Relaxed structures: Ti4NbN5

One point defect at a time was put into Ti4NbN5: N vacancy (site 1 of 3); Nb-on-Ti antisite (site 2 of 2); Ti-on-Nb antisite. The perfect cell has 40 atoms. Its lattice was held, and the atoms relaxed.

A neutral N vacancy (site 1 of 3) in Ti4NbN5 (R-3m), 40-atom cell, relaxed in PBEsol:
{"group": "R3m", "cell": {"a": 5.977, "c": 36.98}, "sites": [["N", "3a", 0, 0, 0.1009], ["N", "3a", 0, 0, 0.2977], ["N", "3a", 0, 0, 0.4999], ["N", "3a", 0, 0, 0.8988], ["N", "9b", 0.0008, 0.5004, 0.899], ["N", "9b", 0.0012, 0.5006, 0.703], ["N", "9b", 0.1667, 0.3333, 0.8332], ["N", "9b", 0.1672, 0.3345, 0.6308], ["N", "9b", 0.1674, 0.3347, 0.434], ["Nb", "3a", 0, 0, 0.0005], ["Nb", "9b", 0.0012, 0.5006, 0.9999], ["Ti", "3a", 0, 0, 0.199], ["Ti", "3a", 0, 0, 0.4008], ["Ti", "3a", 0, 0, 0.5986], ["Ti", "3a", 0, 0, 0.8009], ["Ti", "9b", 0.0009, 0.5004, 0.1996], ["Ti", "9b", 0.0028, 0.5014, 0.598], ["Ti", "9b", 0.1681, 0.3362, 0.1335], ["Ti", "9b", 0.1713, 0.3426, 0.7357]]}

A neutral Nb-on-Ti antisite (site 2 of 2) in Ti4NbN5 (R-3m), 40-atom cell, relaxed in PBEsol:
{"group": "R3m", "cell": {"a": 5.977, "c": 36.98}, "sites": [["N", "3a", 0, 0, 0.1009], ["N", "3a", 0, 0, 0.2985], ["N", "3a", 0, 0, 0.4999], ["N", "3a", 0, 0, 0.7045], ["N", "3a", 0, 0, 0.8989], ["N", "9b", 0.0068, 0.5034, 0.1004], ["N", "9b", 0.1667, 0.3334, 0.2325], ["N", "9b", 0.1677, 0.3354, 0.0355], ["N", "9b", 0.1677, 0.3355, 0.6298], ["N", "9b", 0.1692, 0.3385, 0.8341], ["Nb", "3a", 0, 0, 0.8003], ["Nb", "3a", 0, 0, 0.9998], ["Nb", "9b", 0.1739, 0.3479, 0.3333], ["Ti", "3a", 0, 0, 0.1997], ["Ti", "3a", 0, 0, 0.4015], ["Ti", "3a", 0, 0, 0.5984], ["Ti", "9b", 0.0008, 0.5004, 0.8006], ["Ti", "9b", 0.002, 0.501, 0.1998], ["Ti", "9b", 0.1669, 0.3337, 0.9316], ["Ti", "9b", 0.1676, 0.3352, 0.7348]]}

A neutral Ti-on-Nb antisite in Ti4NbN5 (R-3m), 40-atom cell, relaxed in PBEsol:
{"group": "R-3m", "cell": {"a": 5.977, "c": 36.98}, "sites": [["N", "3b", 0, 0, 0.5], ["N", "6c", 0, 0, 0.1009], ["N", "6c", 0, 0, 0.2971], ["N", "9d", 0, 0.5, 0.5], ["N", "18h", 0.0005, 0.5003, 0.1008], ["N", "18h", 0.0065, 0.5032, 0.7019], ["Nb", "9e", 0, 0.5, 0], ["Ti", "3a", 0, 0, 0], ["Ti", "6c", 0, 0, 0.1995], ["Ti", "6c", 0, 0, 0.4008], ["Ti", "18h", 0, 0.5, 0.1995], ["Ti", "18h", 0.0016, 0.5008, 0.5987]]}
